Relaxed structures: In2PbF4

In In2PbF4, every Pb atom was replaced by Ge or Sn. Each began in the structure of In2PbF4, and the atoms and the lattice relaxed within its symmetry.

In2GeF4 (I4/mmm), unstable to distortion according to a learned potential, relaxed in r2SCAN+rVV10 (our DFT code):
{"group": "I4/mmm", "cell": {"a": 3.881, "c": 15.422}, "sites": [["F", "8g", 0, 0.5, 0.0881], ["Ge", "2a", 0, 0, 0], ["In", "4e", 0, 0, 0.3192]]}

In2GeF4 (I4/mmm), unstable to distortion according to a learned potential, relaxed in LDA (SIESTA):
{"group": "I4/mmm", "cell": {"a": 3.845, "c": 15.192}, "sites": [["F", "8g", 0, 0.5, 0.0884], ["Ge", "2a", 0, 0, 0], ["In", "4e", 0, 0, 0.3175]]}

In2SnF4 (I4/mmm), relaxed in r2SCAN+rVV10 (our DFT code):
{"group": "I4/mmm", "cell": {"a": 4.009, "c": 15.64}, "sites": [["F", "8g", 0, 0.5, 0.0947], ["In", "4e", 0, 0, 0.3164], ["Sn", "2a", 0, 0, 0]]}

In2SnF4 (I4/mmm), held on the lattice of In2PbF4, relaxed in rVV10 (our DFT code):
{"group": "I4/mmm", "cell": {"a": 4.16, "c": 15.999}, "sites": [["F", "8g", 0, 0.5, 0.0919], ["In", "4e", 0, 0, 0.3219], ["Sn", "2a", 0, 0, 0]]}

In2SnF4 (I4/mmm), held on the lattice of In2PbF4, relaxed in r2SCAN+rVV10 (our DFT code):
{"group": "I4/mmm", "cell": {"a": 4.053, "c": 15.701}, "sites": [["F", "8g", 0, 0.5, 0.0936], ["In", "4e", 0, 0, 0.3185], ["Sn", "2a", 0, 0, 0]]}

In2SnF4 (I4/mmm), held on the lattice of In2PbF4, relaxed in LDA (SIESTA):
{"group": "I4/mmm", "cell": {"a": 4.022, "c": 15.401}, "sites": [["F", "8g", 0, 0.5, 0.0943], ["In", "4e", 0, 0, 0.3167], ["Sn", "2a", 0, 0, 0]]}
